Relaxed structures: In2Ga2P3As

One point defect at a time was put into In2Ga2P3As: In-on-Ga antisite (next to 1 As and 3 P); P-on-As antisite. The perfect cell has 32 atoms. Its lattice was held, and the atoms relaxed.

In2Ga2P3As (R3m), relaxed in LDA (CP2K):
{"group": "R3m", "cell": {"a": 4.007, "c": 39.546}, "sites": [["As", "3a", 0, 0, 0.943], ["Ga", "3a", 0, 0, 0.0042], ["Ga", "3a", 0, 0, 0.7481], ["In", "3a", 0, 0, 0.2501], ["In", "3a", 0, 0, 0.4967], ["P", "3a", 0, 0, 0.1866], ["P", "3a", 0, 0, 0.4327], ["P", "3a", 0, 0, 0.6887]]}

A neutral In-on-Ga antisite (next to 1 As and 3 P) in In2Ga2P3As (R3m), 32-atom cell, relaxed in r2SCAN (VASP):
{"group": "R3m", "cell": {"a": 8.092, "c": 39.941}, "sites": [["As", "3a", 0, 0, 0.061], ["As", "9b", 0.0001, 0.5001, 0.0568], ["Ga", "3a", 0, 0, 0.2519], ["Ga", "9b", 0.0022, 0.5011, 0.2514], ["Ga", "9b", 0.1671, 0.3341, 0.329], ["In", "3a", 0, 0, 0.5034], ["In", "3a", 0, 0, 0.7496], ["In", "3a", 0, 0, 0.9964], ["In", "9b", 0.0005, 0.5003, 0.5032], ["In", "9b", 0.169, 0.338, 0.0839], ["P", "3a", 0, 0, 0.3111], ["P", "3a", 0, 0, 0.5665], ["P", "3a", 0, 0, 0.8131], ["P", "9b", 0.0002, 0.5001, 0.5672], ["P", "9b", 0.0135, 0.5068, 0.3103], ["P", "9b", 0.1672, 0.3344, 0.1471]]}

A neutral In-on-Ga antisite (next to 1 As and 3 P) in In2Ga2P3As (R3m), 32-atom cell, relaxed in PBEsol (VASP):
{"group": "R3m", "cell": {"a": 8.066, "c": 39.799}, "sites": [["As", "3a", 0, 0, 0.9389], ["As", "9b", 0.1667, 0.3334, 0.2766], ["Ga", "3a", 0, 0, 0.7483], ["Ga", "9b", 0.0005, 0.5003, 0.0045], ["Ga", "9b", 0.1677, 0.3353, 0.082], ["In", "3a", 0, 0, 0.0036], ["In", "3a", 0, 0, 0.2503], ["In", "3a", 0, 0, 0.4965], ["In", "9b", 0.005, 0.5025, 0.2493], ["In", "9b", 0.1669, 0.3339, 0.83], ["P", "3a", 0, 0, 0.1869], ["P", "3a", 0, 0, 0.4334], ["P", "3a", 0, 0, 0.6889], ["P", "9b", 0.0011, 0.5006, 0.1861], ["P", "9b", 0.1668, 0.3336, 0.7661], ["P", "9b", 0.1733, 0.3467, 0.023]]}

A neutral In-on-Ga antisite (next to 1 As and 3 P) in In2Ga2P3As (R3m), 32-atom cell, relaxed in LDA (CP2K):
{"group": "R3m", "cell": {"a": 8.014, "c": 39.546}, "sites": [["As", "3a", 0, 0, 0.0611], ["As", "9b", 0, 0.5, 0.0568], ["Ga", "3a", 0, 0, 0.2517], ["Ga", "9b", 0.002, 0.501, 0.2513], ["Ga", "9b", 0.1669, 0.3338, 0.3289], ["In", "3a", 0, 0, 0.5035], ["In", "3a", 0, 0, 0.7497], ["In", "3a", 0, 0, 0.9964], ["In", "9b", 0.0005, 0.5003, 0.5033], ["In", "9b", 0.1691, 0.3383, 0.084], ["P", "3a", 0, 0, 0.3111], ["P", "3a", 0, 0, 0.5666], ["P", "3a", 0, 0, 0.8131], ["P", "9b", 0.0002, 0.5001, 0.5672], ["P", "9b", 0.0134, 0.5067, 0.3103], ["P", "9b", 0.1672, 0.3344, 0.1472]]}

A neutral P-on-As antisite in In2Ga2P3As (R3m), 32-atom cell, relaxed in r2SCAN (VASP):
{"group": "R3m", "cell": {"a": 8.092, "c": 39.941}, "sites": [["As", "9b", 0.0003, 0.5002, 0.0571], ["Ga", "3a", 0, 0, 0.2522], ["Ga", "3a", 0, 0, 0.9976], ["Ga", "9b", 0.1669, 0.3339, 0.5856], ["Ga", "9b", 0.1669, 0.3339, 0.3294], ["In", "3a", 0, 0, 0.5027], ["In", "3a", 0, 0, 0.7499], ["In", "9b", 0.0062, 0.5031, 0.7491], ["In", "9b", 0.1669, 0.3338, 0.8366], ["P", "3a", 0, 0, 0.0571], ["P", "3a", 0, 0, 0.3115], ["P", "3a", 0, 0, 0.5672], ["P", "3a", 0, 0, 0.8134], ["P", "9b", 0.0011, 0.5005, 0.8128], ["P", "9b", 0.1667, 0.3335, 0.9006], ["P", "9b", 0.1671, 0.3343, 0.645]]}

A neutral P-on-As antisite in In2Ga2P3As (R3m), 32-atom cell, relaxed in PBEsol (VASP):
{"group": "R3m", "cell": {"a": 8.066, "c": 39.799}, "sites": [["As", "9b", 0.1669, 0.3338, 0.2762], ["Ga", "3a", 0, 0, 0.0025], ["Ga", "3a", 0, 0, 0.7479], ["Ga", "9b", 0.0006, 0.5003, 0.7479], ["Ga", "9b", 0.0006, 0.5003, 0.0042], ["In", "3a", 0, 0, 0.25], ["In", "3a", 0, 0, 0.4972], ["In", "9b", 0.0004, 0.5002, 0.4967], ["In", "9b", 0.1699, 0.3398, 0.5841], ["P", "3a", 0, 0, 0.1865], ["P", "3a", 0, 0, 0.4328], ["P", "3a", 0, 0, 0.6886], ["P", "3a", 0, 0, 0.9429], ["P", "9b", 0.0001, 0.5001, 0.4327], ["P", "9b", 0.0011, 0.5006, 0.6884], ["P", "9b", 0.1672, 0.3344, 0.5204]]}

A neutral P-on-As antisite in In2Ga2P3As (R3m), 32-atom cell, relaxed in LDA (CP2K):
{"group": "R3m", "cell": {"a": 8.014, "c": 39.546}, "sites": [["As", "9b", 0.0004, 0.5002, 0.0571], ["Ga", "3a", 0, 0, 0.2521], ["Ga", "3a", 0, 0, 0.9975], ["Ga", "9b", 0.1669, 0.3339, 0.5854], ["Ga", "9b", 0.1669, 0.3339, 0.3292], ["In", "3a", 0, 0, 0.5027], ["In", "3a", 0, 0, 0.75], ["In", "9b", 0.0064, 0.5032, 0.7492], ["In", "9b", 0.1669, 0.3337, 0.8367], ["P", "3a", 0, 0, 0.0571], ["P", "3a", 0, 0, 0.3114], ["P", "3a", 0, 0, 0.5672], ["P", "3a", 0, 0, 0.8135], ["P", "9b", 0.0011, 0.5006, 0.8129], ["P", "9b", 0.1667, 0.3335, 0.9007], ["P", "9b", 0.1672, 0.3344, 0.645]]}
